Relaxed structures: KBiS2

Films of KBiS2 were cut with (10-10) or (11-20) faces. Each has the bulk's composition, and bare surfaces. The in-plane lattice was held at the bulk's, and all atoms relaxed.

The (10-10) surface of KBiS2 (R-3m), 10.8 Å film, relaxed in r2SCAN:
36
Lattice="22.1891 0 0 0 4.1277 0 0 0 22.6019" pbc="T T F"
S 1.293 2.064 6.528
S 13.641 2.064 6.547
Bi 7.222 2.064 6.626
K 18.436 2.064 6.681
S 8.733 0 7.217
K 3.268 0 7.536
Bi 14.831 0 7.785
S 20.347 0 7.77
K 11.197 2.064 8.376
S 5.655 2.064 8.548
Bi 22.013 2.064 8.489
S 16.544 2.064 9.164
S 13.29 0 9.918
S 1.499 0 10.247
Bi 7.343 0 10.259
K 18.555 0 10.363
S 9.005 2.064 10.785
K 3.698 2.064 11.301
Bi 14.793 2.064 11.301
S 20.581 2.064 11.817
K 11.031 0 12.239
Bi 0.053 0 12.343
S 5.898 0 12.355
S 16.296 0 12.684
S 13.041 2.064 13.438
S 1.741 2.064 14.054
Bi 7.573 2.064 14.113
K 18.389 2.064 14.226
S 9.239 0 14.832
Bi 14.755 0 14.817
K 4.129 0 15.066
S 20.852 0 15.385
K 11.149 2.064 15.921
Bi 0.174 2.064 15.976
S 6.103 2.064 16.074
S 15.945 2.064 16.055

The (10-10) surface of KBiS2 (R-3m), 10.8 Å film, relaxed in PBE:
36
Lattice="22.3451 0 0 0 4.1578 0 0 0 22.6019" pbc="T T F"
S 1.34 2.079 6.515
S 13.725 2.079 6.508
Bi 7.294 2.079 6.592
K 18.631 2.079 6.686
S 8.8 0 7.185
K 3.332 0 7.506
Bi 14.91 0 7.769
S 20.533 0 7.776
K 11.281 2.079 8.359
S 5.721 2.079 8.546
Bi 22.208 2.079 8.517
S 16.646 2.079 9.124
S 13.374 0 9.934
S 1.506 0 10.241
Bi 7.407 0 10.229
K 18.675 0 10.339
S 9.068 2.079 10.786
K 3.724 2.079 11.301
Bi 14.897 2.079 11.301
S 20.725 2.079 11.816
K 11.119 0 12.263
Bi 0.042 0 12.372
S 5.942 0 12.361
S 16.42 0 12.668
S 13.147 2.079 13.478
S 1.727 2.079 14.056
Bi 7.585 2.079 14.085
K 18.512 2.079 14.243
S 9.26 0 14.826
Bi 14.884 0 14.833
K 4.116 0 15.096
S 20.994 0 15.417
K 11.162 2.079 15.916
Bi 0.154 2.079 16.01
S 6.109 2.079 16.087
S 16.068 2.079 16.094

The (11-20) surface of KBiS2 (R-3m), 10.4 Å film, relaxed in r2SCAN:
20
Lattice="7.7708 0.0006 0 -2.1931 6.8047 0 0 0 21.3155" pbc="T T F"
K 3.885 0 6.298
S 1.069 1.654 6.601
S 4.509 5.151 6.601
Bi -1.097 3.402 6.767
Bi 0 0 8.419
S 5.53 1.82 8.506
S 0.048 4.985 8.506
K 2.789 3.403 8.552
K 3.885 0 10.658
S 1.114 1.691 10.658
Bi -1.097 3.402 10.658
S 4.464 5.115 10.658
S 5.53 1.82 12.809
K 2.789 3.403 12.764
S 0.048 4.985 12.809
Bi 0 0 12.896
Bi -1.097 3.402 14.549
S 1.069 1.654 14.715
S 4.509 5.151 14.715
K 3.885 0 15.017

The (11-20) surface of KBiS2 (R-3m), 10.4 Å film, relaxed in PBE:
20
Lattice="7.8256 0 0 -2.209 6.8543 0 0 0 21.3155" pbc="T T F"
K 3.913 0 6.28
S 1.064 1.671 6.559
S 4.553 5.183 6.559
Bi -1.105 3.427 6.753
Bi 0 0 8.405
S 5.569 1.825 8.503
K 2.808 3.427 8.523
S 0.048 5.029 8.503
K 3.913 0 10.658
S 1.111 1.694 10.658
Bi -1.105 3.427 10.658
S 4.505 5.16 10.658
S 5.569 1.825 12.813
K 2.808 3.427 12.792
S 0.048 5.029 12.813
Bi 0 0 12.91
Bi -1.105 3.427 14.563
S 1.064 1.671 14.757
S 4.553 5.183 14.757
K 3.913 0 15.035
